Relaxed structures: CaV2O5

In CaV2O5, one V atom in 8 was replaced by Al, Sc or Ta. All runs used one cell of 32 atoms, in which the atoms and the lattice relaxed.

CaV2O5 (Pmmn), spin-polarized, relaxed in r2SCAN:
{"group": "Pmmn", "origin": 2, "cell": {"a": 3.571, "b": 11.315, "c": 4.928}, "sites": [["Ca", "2a", 0.25, 0.25, 0.8478], ["O", "2b", 0.25, 0.75, 0.4551], ["O", "4e", 0.25, 0.0744, 0.5339], ["O", "4e", 0.25, 0.6238, 0.9411], ["V", "4e", 0.25, 0.5966, 0.6124]]}

Al substituting for V in CaV2O5 (Pmmn), 1 in 8, spin-polarized, relaxed in r2SCAN:
32
Lattice="3.5428 0.0236 4.9349 3.5428 -0.0236 -4.9349 -3.5428 11.2927 0.054" pbc="T T T"
Ca 1.771 5.648 -4.162
V 1.771 1.649 -2.899
V 1.771 9.557 -2.935
O 1.771 3.632 -2.575
O 1.771 7.636 -2.577
O 1.771 0.004 -2.284
O 5.314 0.025 -2.264
O 3.519 1.97 -2.322
O -0.046 9.325 -2.286
V 3.547 3.922 -1.889
V -0.027 7.395 -1.898
Ca 0.066 11.126 -0.616
O -0.013 4.218 -0.269
O 3.556 4.218 -0.269
O -0.052 7.069 -0.282
O 3.595 7.069 -0.282
O 1.771 1.427 0.275
O 1.771 9.962 0.272
O 5.314 1.477 0.421
O -1.771 9.851 0.375
Ca 1.771 5.707 0.76
V 1.771 1.744 1.885
Al 1.771 9.544 1.932
O 1.771 7.662 2.234
O 1.771 3.667 2.308
O 0 5.662 2.273
O 3.543 5.662 2.273
O 3.567 1.994 2.612
O 0.046 9.348 2.649
V 3.539 3.945 3.046
V 0.027 7.419 3.037
Ca -0.066 11.15 4.319

Al substituting for V in CaV2O5 (Pmmn), 1 in 8, spin-polarized, relaxed in PBEsol:
32
Lattice="3.5323 0.0244 4.8799 3.5323 -0.0244 -4.8799 -3.5323 11.2744 0.0552" pbc="T T T"
Ca 1.766 5.618 -4.126
V 1.766 1.673 -2.913
V 1.766 9.54 -2.875
O 1.766 3.637 -2.549
O 1.766 7.606 -2.523
O 5.298 0.016 -2.281
O 3.534 1.98 -2.292
O -0.029 9.281 -2.261
O -1.766 11.255 -2.166
V 3.534 3.919 -1.874
V -0.028 7.371 -1.89
Ca 0.053 11.133 -0.613
O -0.002 4.218 -0.25
O 3.534 4.218 -0.25
O -0.057 7.043 -0.272
O 3.59 7.043 -0.272
O 1.766 9.936 0.229
O 1.766 1.425 0.303
O 5.298 1.455 0.348
O -1.766 9.837 0.383
Ca 1.766 5.692 0.74
V 1.766 1.739 1.912
Al 1.766 9.584 1.914
O 1.766 7.654 2.231
O 1.766 3.672 2.3
O 0.005 5.658 2.258
O 3.527 5.658 2.258
O 3.53 2.004 2.588
O 0.029 9.306 2.619
V 3.53 3.943 3.006
V 0.028 7.395 2.99
Ca -0.053 11.157 4.267

Al substituting for V in CaV2O5 (Pmmn), 1 in 8, spin-polarized, relaxed in HSE06:
32
Lattice="3.536 0.0243 5.022 3.536 -0.0243 -5.022 -3.536 11.2915 0.0566" pbc="T T T"
Ca 1.768 5.65 -4.263
V 1.768 9.562 -2.962
V 1.768 1.645 -2.905
O 1.768 3.631 -2.637
O 1.768 7.64 -2.641
O 1.768 0.027 -2.282
O 3.505 1.979 -2.339
O -0.049 9.32 -2.303
O 5.304 0.019 -2.241
V 3.54 3.932 -1.956
V -0.028 7.384 -1.967
Ca 0.068 11.091 -0.6
O -0.017 4.242 -0.356
O 3.553 4.242 -0.356
O -0.053 7.051 -0.368
O 3.589 7.051 -0.368
O 1.768 9.991 0.349
O 1.768 1.4 0.366
O 5.304 1.484 0.527
O -1.768 9.864 0.45
Ca 1.768 5.709 0.754
V 1.768 1.729 1.956
Al 1.768 9.548 1.997
O 1.768 3.662 2.33
O -0.002 5.663 2.258
O 3.538 5.663 2.258
O 1.768 7.658 2.257
O 3.567 2.004 2.683
O 0.049 9.344 2.719
V 3.532 3.956 3.066
V 0.028 7.408 3.055
Ca -0.068 11.115 4.422

Sc substituting for V in CaV2O5 (Pmmn), 1 in 8, spin-polarized, relaxed in PBEsol:
32
Lattice="3.5677 -0.0133 4.8954 3.5677 0.0133 -4.8954 -3.5677 11.3752 -0.0303" pbc="T T T"
Ca 1.784 5.697 -4.181
V 1.784 1.769 -2.971
V 1.784 9.64 -2.947
O 1.784 3.69 -2.555
O 1.784 7.65 -2.642
O 5.352 0.062 -2.337
O 3.578 2.045 -2.348
O 0.065 9.327 -2.259
O 1.784 0.103 -2.212
V 3.569 3.967 -1.905
V 0.008 7.412 -1.924
Ca 0.042 11.326 -0.756
O -0.014 4.26 -0.278
O 3.581 4.26 -0.278
O 0.031 7.091 -0.306
O 3.537 7.091 -0.306
O 1.784 10.093 0.005
O 1.784 1.459 0.281
O 5.352 1.514 0.298
O -1.784 9.935 0.321
Ca 1.784 5.661 0.76
Sc 1.784 9.62 1.797
V 1.784 1.752 1.895
O -0.036 5.665 2.232
O 3.604 5.665 2.232
O 1.784 3.701 2.297
O 1.784 7.536 2.321
O 3.557 2.032 2.547
O -0.065 9.314 2.636
V 3.566 3.954 2.99
V -0.008 7.399 2.971
Ca -0.042 11.313 4.139

Ta substituting for V in CaV2O5 (Pmmn), 1 in 8, spin-polarized, relaxed in r2SCAN:
32
Lattice="3.6073 -0.019 4.9216 3.6073 0.019 -4.9216 -3.6073 11.4043 -0.0444" pbc="T T T"
Ca 1.804 5.711 -4.193
V 1.804 9.66 -3.082
V 1.804 1.822 -3.016
O 1.804 7.721 -2.67
O 1.804 3.718 -2.62
O 0.019 9.405 -2.351
O 3.613 2.015 -2.307
O 1.804 11.405 -2.332
O 1.804 0.014 -2.24
V 3.615 3.947 -1.917
V 0.04 7.408 -1.916
Ca 3.653 0.143 -0.731
O -0.015 4.25 -0.296
O 3.622 4.25 -0.296
O 0.047 7.111 -0.275
O 3.561 7.111 -0.275
O 1.804 1.429 0.233
O -1.804 9.945 0.217
O 1.804 9.999 0.159
O 5.411 1.449 0.255
Ca 1.804 5.657 0.745
V 1.804 1.753 1.881
Ta 1.804 9.639 1.912
O -0.012 5.671 2.236
O 3.62 5.671 2.236
O 1.804 3.691 2.283
O 1.804 7.646 2.306
O 3.602 1.996 2.615
O -0.019 9.386 2.57
V 3.6 3.928 3.004
V -0.04 7.389 3.006
Ca 3.562 0.124 4.191

Ta substituting for V in CaV2O5 (Pmmn), 1 in 8, spin-polarized, relaxed in PBEsol:
32
Lattice="3.5916 -0.0135 4.87 3.5916 0.0135 -4.87 -3.5916 11.3781 -0.0312" pbc="T T T"
Ca 1.796 5.673 -4.157
V 1.796 1.814 -2.98
V 1.796 9.642 -3.033
O 1.796 3.695 -2.573
O 1.796 7.705 -2.619
O 5.387 0.008 -2.273
O 3.594 2.013 -2.295
O 0.028 9.373 -2.312
O 1.796 0.024 -2.222
V 3.598 3.939 -1.896
V 0.038 7.379 -1.902
Ca 3.63 0.139 -0.714
O -0.012 4.254 -0.263
O 3.604 4.254 -0.263
O 0.041 7.095 -0.261
O 3.55 7.095 -0.261
O 1.796 1.435 0.224
O 5.387 1.449 0.241
O -1.796 9.948 0.207
O 1.796 9.993 0.155
Ca 1.796 5.626 0.727
V 1.796 1.746 1.873
Ta 1.796 9.616 1.909
O -0.014 5.659 2.23
O 3.606 5.659 2.23
O 1.796 3.669 2.282
O 1.796 7.617 2.282
O 3.589 1.999 2.575
O -0.028 9.359 2.558
V 3.585 3.926 2.974
V -0.038 7.366 2.968
Ca 3.553 0.126 4.156

Ta substituting for V in CaV2O5 (Pmmn), 1 in 8, spin-polarized, relaxed in HSE06:
32
Lattice="3.5959 -0.0164 5.0097 3.5959 0.0164 -5.0097 -3.5959 11.419 -0.039" pbc="T T T"
Ca 1.798 5.718 -4.289
V 1.798 9.68 -3.087
V 1.798 1.811 -3.031
O 1.798 3.716 -2.683
O 1.798 7.73 -2.735
O 0.016 9.407 -2.367
O 3.611 2.021 -2.322
O 1.798 11.417 -2.312
O 1.798 0.01 -2.219
V 3.606 3.962 -1.989
V 0.039 7.403 -1.982
Ca 3.652 0.166 -0.71
O -0.019 4.273 -0.388
O 3.615 4.273 -0.388
O 0.044 7.089 -0.359
O 3.552 7.089 -0.359
O 1.798 10.032 0.241
O 1.798 1.406 0.32
O 5.394 1.426 0.339
O -1.798 9.973 0.325
Ca 1.798 5.665 0.732
V 1.798 1.747 1.949
Ta 1.798 9.669 1.986
O -0.011 5.678 2.222
O 3.607 5.678 2.222
O 1.798 3.696 2.291
O 1.798 7.671 2.331
O -0.016 9.391 2.643
O 3.581 2.004 2.688
V 3.586 3.946 3.02
V -0.039 7.387 3.028
Ca 3.54 0.15 4.299
